Crystal record: LiVTaO4 (P4322)

The starting structure is that of LiMnNbO4 (P4322), with Mn replaced by V, and Nb replaced by Ta.

VASP relaxed the atoms and the lattice in PBE+U, with PBE PAW potentials (Li_sv, O, V_pv, Ta_pv), a 520 eV cutoff, Gaussian smearing of 0.05 eV, U = 3.25 eV on V d and 4×4×3 k-points along the computed cell's own vectors. r2SCAN was run once at that geometry, with no U, from the same starting spins. The spins are collinear and spin–orbit coupling is left out, so no moment has an orbital part. An atom's moment is the part within a sphere round it, so the atoms' moments needn't add up to the cell's. In a test, such moments on V to Ni lay typically 0.2 to 0.4 μB from measured ordered moments. In a test, a search of spin orders like the one below ended with antiparallel spins for three in four known antiferromagnets, and with parallel ones for seven in eight ferromagnets.

Computing times, on virtual CPUs of a shared server
Method | k-points | Work | Runs | Total CPU time
PBE+U (VASP) | 4×4×3 | 1 cell of 28 atoms, relaxed | 7 | 3 h
r2SCAN (VASP) | 4×4×3 | 1 cell of 28 atoms, fixed geometry | 1 | 63 min
A total includes any relaxation, mostly from another method's geometry, and further runs for band edges, spin states, other properties or references, whose cells and meshes can differ.

The PBE+U formation energy is against the pure elements, each relaxed by the same method but with no U on V. It includes the fitted corrections of Wang et al. (2021) that the Materials Project uses: −0.687 eV for each O and −1.700 eV for each V. In a test on known compounds, such values lay typically 0.05 eV per atom from measured enthalpies, and over 0.18 in one case of ten. It doesn't show whether the crystal is stable against other compounds.

The crystal is tetragonal (P4322). Its 28-atom cell in JSON:
{"lattice_angstrom": [[6.1549, 0.0, 0.0], [0.0, 6.1549, 0.0], [0.0, 0.0, 8.7275]], "species": ["Li", "Li", "Li", "Li", "O", "O", "O", "O", "O", "O", "O", "O", "O", "O", "O", "O", "O", "O", "O", "O", "V", "V", "V", "V", "Ta", "Ta", "Ta", "Ta"], "fractional": [[0.0, 0.2286, 0.5], [0.0, 0.7714, 0.0], [0.2286, 0.0, 0.75], [0.7714, 0.0, 0.25], [0.0007, 0.2521, 0.7536], [0.0007, 0.7479, 0.7464], [0.2521, 0.0007, 0.4964], [0.2521, 0.9993, 0.0036], [0.7479, 0.0007, 0.5036], [0.7479, 0.9993, 0.9964], [0.9993, 0.2521, 0.2464], [0.9993, 0.7479, 0.2536], [0.2533, 0.5023, 0.5019], [0.2533, 0.4977, 0.9981], [0.5023, 0.2533, 0.7481], [0.5023, 0.7467, 0.7519], [0.4977, 0.2533, 0.2519], [0.4977, 0.7467, 0.2481], [0.7467, 0.4977, 0.0019], [0.7467, 0.5023, 0.4981], [0.5, 0.248, 0.5], [0.5, 0.752, 0.0], [0.248, 0.5, 0.75], [0.752, 0.5, 0.25], [0.2497, 0.2497, 0.125], [0.2497, 0.7503, 0.375], [0.7503, 0.2497, 0.875], [0.7503, 0.7503, 0.625]]}

Spin moments in μB, in the same order of atoms:
PBE+U: 0.00 0.00 0.00 0.00 0.01 0.01 −0.01 −0.01 −0.01 −0.01 0.01 0.01 0.00 0.00 0.00 0.00 0.00 0.00 0.00 0.00 2.65 2.65 −2.65 −2.65 0.00 0.00 0.00 0.00
r2SCAN: 0.00 0.00 0.00 0.00 0.00 0.00 0.00 0.00 0.00 0.00 0.00 0.00 0.00 0.00 0.00 0.00 0.00 0.00 0.00 0.00 2.55 2.55 −2.55 −2.55 0.00 0.00 0.00 0.00

Net spin moment of the 28-atom cell: PBE+U gives 0.00 μB, r2SCAN gives 0.00 μB
Formation energy: PBE+U gives −2.804 eV/atom
Volume: PBE+U gives 11.81 Å³ per atom

In PBE+U the state given has antiparallel spins that cancel, and a gap at the computed k-points. Its spins started with sizes of 3 μB on V. The crystal was first relaxed from a start with parallel spins, and two other patterns of signs were then tried at that geometry. The lower lay 65 meV per atom of V below the first state, so it was relaxed in its turn and is the one given. The first had parallel spins, with a net moment of 12.00 μB for this cell. An order that wasn't tried may lie lower. The relaxation kept the symmetry of the atoms and their starting spins. Any distortions of under 0.02 Å were then averaged out.